Relaxed structures: W2Te3S

Biaxial strain was applied to a sheet of W2Te3S in its plane. Positive strain is tensile. Only the atoms relaxed in the strained cells.

A sheet of W2Te3S, -1.5% biaxial strain in its plane, relaxed in PBEsol (GPAW):
6
Lattice="5.7803 0 0 0 3.348 0 0 0 16.7829" pbc="T T F"
Te 0.941 1.674 6.494
Te 3.818 0 6.587
W 1.847 0 8.423
W 4.837 1.674 8.427
S 0.94 1.674 9.894
Te 3.814 0 10.29

A sheet of W2Te3S, +1.5% biaxial strain in its plane, relaxed in PBEsol (GPAW):
6
Lattice="5.9564 0 0 0 3.45 0 0 0 16.7829" pbc="T T F"
Te 0.971 1.725 6.525
Te 3.932 0 6.641
W 1.887 0 8.419
W 5.001 1.725 8.428
S 0.971 1.725 9.861
Te 3.928 0 10.24

A sheet of W2Te3S, +3% biaxial strain in its plane, relaxed in PBEsol (GPAW):
6
Lattice="6.0444 0 0 0 3.501 0 0 0 16.7829" pbc="T T F"
Te 0.986 1.75 6.539
Te 3.99 0 6.666
W 1.907 0 8.418
W 5.083 1.75 8.429
S 0.986 1.75 9.845
Te 3.985 0 10.217
